Relaxed structures: Mo2SSeTe2

In Mo2SSeTe2, one Mo atom in 8 (next to 6 Te) was replaced by Fe, Sb or Bi. All runs used one cell of 24 atoms, in which the atoms and the lattice relaxed.

Mo2SSeTe2 (P3m1), relaxed in r2SCAN+rVV10 (VASP):
{"group": "P3m1", "cell": {"a": 3.384, "c": 13.488}, "sites": [["Mo", "1a", 0, 0, 0.7474], ["Mo", "1c", "2/3", "1/3", 0.2569], ["S", "1a", 0, 0, 0.3666], ["Se", "1a", 0, 0, 0.1346], ["Te", "1c", "2/3", "1/3", 0.6094], ["Te", "1c", "2/3", "1/3", 0.8851]]}

Mo2SSeTe2 (P3m1), relaxed in LDA (GPAW):
{"group": "P3m1", "cell": {"a": 3.316, "c": 13.03}, "sites": [["Mo", "1a", 0, 0, 0.7476], ["Mo", "1c", "2/3", "1/3", 0.257], ["S", "1a", 0, 0, 0.3701], ["Se", "1a", 0, 0, 0.1306], ["Te", "1c", "2/3", "1/3", 0.6053], ["Te", "1c", "2/3", "1/3", 0.8894]]}

Fe substituting for Mo (next to 6 Te) in Mo2SSeTe2 (P3m1), 1 in 8, spin-polarized, relaxed in r2SCAN+rVV10 (VASP):
{"group": "P3m1", "cell": {"a": 6.758, "c": 13.479}, "sites": [["Fe", "1a", 0, 0, 0.2531], ["Mo", "1b", "1/3", "2/3", 0.7426], ["Mo", "3d", 0.0082, 0.5041, 0.2531], ["Mo", "3d", 0.3333, 0.1667, 0.7427], ["S", "1a", 0, 0, 0.6332], ["S", "3d", 0.5001, 0.0002, 0.633], ["Se", "1a", 0, 0, 0.8649], ["Se", "3d", 0.5001, 0.0002, 0.865], ["Te", "1b", "1/3", "2/3", 0.1124], ["Te", "1b", "1/3", "2/3", 0.394], ["Te", "3d", 0.3277, 0.1639, 0.3886], ["Te", "3d", 0.328, 0.164, 0.1176]]}

Fe substituting for Mo (next to 6 Te) in Mo2SSeTe2 (P3m1), 1 in 8, spin-polarized, relaxed in rev-vdW-DF2 (VASP):
{"group": "P3m1", "cell": {"a": 6.731, "c": 13.35}, "sites": [["Fe", "1a", 0, 0, 0.2527], ["Mo", "1b", "1/3", "2/3", 0.7426], ["Mo", "3d", 0.0092, 0.5046, 0.2527], ["Mo", "3d", 0.3333, 0.1666, 0.7427], ["S", "1a", 0, 0, 0.6312], ["S", "3d", 0.5002, 0.0004, 0.6308], ["Se", "1a", 0, 0, 0.8678], ["Se", "3d", 0.5002, 0.0004, 0.868], ["Te", "1b", "1/3", "2/3", 0.1086], ["Te", "1b", "1/3", "2/3", 0.3972], ["Te", "3d", 0.326, 0.163, 0.1155], ["Te", "3d", 0.326, 0.163, 0.3902]]}

Sb substituting for Mo (next to 6 Te) in Mo2SSeTe2 (P3m1), 1 in 8, relaxed in r2SCAN+rVV10 (VASP):
24
Lattice="6.6695 -0.1075 0.0028 -3.4278 6.0016 -0.007 0.0063 -0.0146 14.0917" pbc="T T T"
Te 4.776 1.103 1.182
Te 1.786 0.894 1.352
Te 3.283 3.881 1.792
Te 0.018 4.007 1.949
Sb 6.36 0.21 3.591
Mo 3.523 0.299 3.578
Mo 1.67 2.485 3.575
Mo 4.866 2.598 3.577
Te 0.017 4.007 5.2
Te 3.279 3.867 5.371
Te 1.794 0.888 5.795
Te 4.763 1.109 5.975
S 1.61 2.922 8.996
S 4.944 2.879 9.007
S -0.106 5.916 9.008
S 3.226 5.872 9.003
Mo 4.982 0.902 10.487
Mo 1.648 0.954 10.484
Mo -0.059 3.947 10.477
Mo 3.266 3.901 10.478
Se 1.609 2.928 12.138
Se 4.943 2.886 12.13
Se -0.108 5.917 12.12
Se 3.226 5.873 12.128

Sb substituting for Mo (next to 6 Te) in Mo2SSeTe2 (P3m1), 1 in 8, relaxed in rev-vdW-DF2 (VASP):
24
Lattice="6.6609 -0.1052 0.004 -3.4216 5.9873 -0.0076 0.0089 -0.0146 13.9913" pbc="T T T"
Te 4.79 1.09 1.145
Te 1.768 0.908 1.298
Te 3.28 3.876 1.729
Te 0.014 4 1.908
Mo 1.679 2.49 3.547
Mo 4.848 2.6 3.55
Sb 6.365 0.21 3.564
Mo 3.495 0.308 3.552
Te 0.013 4 5.185
Te 3.276 3.864 5.376
Te 1.777 0.904 5.795
Te 4.774 1.095 5.958
S 1.613 2.913 8.909
S 4.942 2.871 8.922
S -0.1 5.899 8.923
S 3.227 5.857 8.918
Mo 1.651 0.95 10.41
Mo 4.98 0.899 10.413
Mo -0.053 3.935 10.401
Mo 3.268 3.89 10.403
Se 1.612 2.919 12.083
Se 4.941 2.879 12.075
Se -0.103 5.898 12.062
Se 3.227 5.857 12.071

Bi substituting for Mo (next to 6 Te) in Mo2SSeTe2 (P3m1), 1 in 8, relaxed in r2SCAN+rVV10 (VASP):
{"group": "P3m1", "cell": {"a": 6.72, "c": 14.329}, "sites": [["Bi", "1a", 0, 0, 0.2533], ["Mo", "1b", "1/3", "2/3", 0.7431], ["Mo", "3d", 0.3337, 0.1668, 0.7432], ["Mo", "3d", 0.5322, 0.0645, 0.2529], ["S", "1a", 0, 0, 0.6395], ["S", "3d", 0.0005, 0.5003, 0.6394], ["Se", "1a", 0, 0, 0.8587], ["Se", "3d", 0.0008, 0.5004, 0.8589], ["Te", "1b", "1/3", "2/3", 0.1435], ["Te", "1b", "1/3", "2/3", 0.3625], ["Te", "3d", 0.3604, 0.1802, 0.0935], ["Te", "3d", 0.3613, 0.1807, 0.4119]]}

Bi substituting for Mo (next to 6 Te) in Mo2SSeTe2 (P3m1), 1 in 8, relaxed in rev-vdW-DF2 (VASP):
{"group": "P3m1", "cell": {"a": 6.702, "c": 14.249}, "sites": [["Bi", "1a", 0, 0, 0.2534], ["Mo", "1b", "1/3", "2/3", 0.7428], ["Mo", "3d", 0.3339, 0.1669, 0.743], ["Mo", "3d", 0.5321, 0.0643, 0.2529], ["S", "1a", 0, 0, 0.6381], ["S", "3d", 0.0006, 0.5003, 0.6378], ["Se", "1a", 0, 0, 0.8604], ["Se", "3d", 0.001, 0.5005, 0.8607], ["Te", "1b", "1/3", "2/3", 0.1417], ["Te", "1b", "1/3", "2/3", 0.3643], ["Te", "3d", 0.3583, 0.1792, 0.0907], ["Te", "3d", 0.3594, 0.1797, 0.4146]]}

Bi substituting for Mo (next to 6 Te) in Mo2SSeTe2 (P3m1), 1 in 8, relaxed in LDA (GPAW):
{"group": "P3m1", "cell": {"a": 6.578, "c": 13.938}, "sites": [["Bi", "1a", 0, 0, 0.2535], ["Mo", "1b", "1/3", "2/3", 0.7427], ["Mo", "3d", 0.3339, 0.1669, 0.7429], ["Mo", "3d", 0.531, 0.0619, 0.253], ["S", "1a", 0, 0, 0.6368], ["S", "3d", 0.0004, 0.5002, 0.6366], ["Se", "1a", 0, 0, 0.8615], ["Se", "3d", 0.0008, 0.5004, 0.8618], ["Te", "1b", "1/3", "2/3", 0.1406], ["Te", "1b", "1/3", "2/3", 0.3654], ["Te", "3d", 0.3591, 0.1795, 0.0901], ["Te", "3d", 0.3602, 0.1801, 0.4154]]}
